Relaxed structures: CdZn4Se4Te

In CdZn4Se4Te, every Cd atom was replaced by Be, Mg or Hg. Each began in the structure of CdZn4Se4Te, and the atoms and the lattice relaxed within its symmetry.

CdZn4Se4Te (R3m), relaxed in r2SCAN (VASP):
{"group": "R3m", "cell": {"a": 4.113, "c": 51.132}, "sites": [["Cd", "3a", 0, 0, 0.995], ["Se", "3a", 0, 0, 0.1511], ["Se", "3a", 0, 0, 0.5473], ["Se", "3a", 0, 0, 0.7547], ["Se", "3a", 0, 0, 0.9436], ["Te", "3a", 0, 0, 0.355], ["Zn", "3a", 0, 0, 0.199], ["Zn", "3a", 0, 0, 0.4063], ["Zn", "3a", 0, 0, 0.5953], ["Zn", "3a", 0, 0, 0.8027]]}

BeZn4Se4Te (R3m), relaxed in PBEsol (VASP):
{"group": "R3m", "cell": {"a": 3.985, "c": 48.72}, "sites": [["Be", "3a", 0, 0, 0.9967], ["Se", "3a", 0, 0, 0.1509], ["Se", "3a", 0, 0, 0.551], ["Se", "3a", 0, 0, 0.7507], ["Se", "3a", 0, 0, 0.9512], ["Te", "3a", 0, 0, 0.3465], ["Zn", "3a", 0, 0, 0.2009], ["Zn", "3a", 0, 0, 0.4003], ["Zn", "3a", 0, 0, 0.6011], ["Zn", "3a", 0, 0, 0.8007]]}

MgZn4Se4Te (R3m), relaxed in PBEsol (VASP):
{"group": "R3m", "cell": {"a": 4.073, "c": 50.607}, "sites": [["Mg", "3a", 0, 0, 0.9955], ["Se", "3a", 0, 0, 0.1509], ["Se", "3a", 0, 0, 0.5477], ["Se", "3a", 0, 0, 0.7541], ["Se", "3a", 0, 0, 0.9447], ["Te", "3a", 0, 0, 0.354], ["Zn", "3a", 0, 0, 0.1992], ["Zn", "3a", 0, 0, 0.4056], ["Zn", "3a", 0, 0, 0.5959], ["Zn", "3a", 0, 0, 0.8024]]}

HgZn4Se4Te (R3m), relaxed in PBEsol (VASP) (doubtful: two programs disagree under PBEsol):
{"group": "R3m", "cell": {"a": 4.092, "c": 50.962}, "sites": [["Hg", "3a", 0, 0, 0.0056], ["Se", "3a", 0, 0, 0.0566], ["Se", "3a", 0, 0, 0.2452], ["Se", "3a", 0, 0, 0.4527], ["Se", "3a", 0, 0, 0.8489], ["Te", "3a", 0, 0, 0.6448], ["Zn", "3a", 0, 0, 0.1971], ["Zn", "3a", 0, 0, 0.4047], ["Zn", "3a", 0, 0, 0.5933], ["Zn", "3a", 0, 0, 0.801]]}

MgZn4Se4Te (R3m), held on the lattice of CdZn4Se4Te, relaxed in r2SCAN (VASP):
{"group": "R3m", "cell": {"a": 4.113, "c": 51.134}, "sites": [["Mg", "3a", 0, 0, 0.9956], ["Se", "3a", 0, 0, 0.151], ["Se", "3a", 0, 0, 0.5479], ["Se", "3a", 0, 0, 0.7541], ["Se", "3a", 0, 0, 0.9451], ["Te", "3a", 0, 0, 0.3536], ["Zn", "3a", 0, 0, 0.1992], ["Zn", "3a", 0, 0, 0.4053], ["Zn", "3a", 0, 0, 0.596], ["Zn", "3a", 0, 0, 0.8023]]}

MgZn4Se4Te (R3m), held on the lattice of CdZn4Se4Te, relaxed in PBEsol (VASP):
{"group": "R3m", "cell": {"a": 4.088, "c": 50.859}, "sites": [["Mg", "3a", 0, 0, 0.9955], ["Se", "3a", 0, 0, 0.151], ["Se", "3a", 0, 0, 0.5477], ["Se", "3a", 0, 0, 0.7541], ["Se", "3a", 0, 0, 0.9447], ["Te", "3a", 0, 0, 0.354], ["Zn", "3a", 0, 0, 0.1991], ["Zn", "3a", 0, 0, 0.4056], ["Zn", "3a", 0, 0, 0.5959], ["Zn", "3a", 0, 0, 0.8023]]}
